Relaxed structures: BiVO4

In BiVO4, every V atom was replaced by As, Nb or Ta. Each began in the structure of BiVO4, and the atoms and the lattice relaxed within its symmetry.

BiVO4 (P-4m2), unstable to distortion according to a learned potential, relaxed in PBE (VASP):
{"group": "P-4m2", "cell": {"a": 3.47, "c": 6.164}, "sites": [["Bi", "1c", 0.5, 0.5, 0.5], ["O", "2g", 0, 0.5, 0.117], ["O", "2g", 0, 0.5, 0.7214], ["V", "1a", 0, 0, 0]]}

BiNbO4 (P-4m2), unstable to distortion according to a learned potential, relaxed in PBE (VASP):
{"group": "P-4m2", "cell": {"a": 3.609, "c": 5.912}, "sites": [["Bi", "1c", 0.5, 0.5, 0.5], ["Nb", "1a", 0, 0, 0], ["O", "2g", 0, 0.5, 0.144], ["O", "2g", 0, 0.5, 0.7318]]}

BiTaO4 (P-4m2), unstable to distortion according to a learned potential, relaxed in PBE (VASP):
{"group": "P-4m2", "cell": {"a": 3.611, "c": 5.874}, "sites": [["Bi", "1c", 0.5, 0.5, 0.5], ["O", "2g", 0, 0.5, 0.1486], ["O", "2g", 0, 0.5, 0.7354], ["Ta", "1a", 0, 0, 0]]}

BiAsO4 (P-4m2), held on the lattice of BiVO4, relaxed in PBE (VASP):
{"group": "P-4m2", "cell": {"a": 3.469, "c": 6.172}, "sites": [["As", "1a", 0, 0, 0], ["Bi", "1c", 0.5, 0.5, 0.5], ["O", "2g", 0, 0.5, 0.1308], ["O", "2g", 0, 0.5, 0.7065]]}
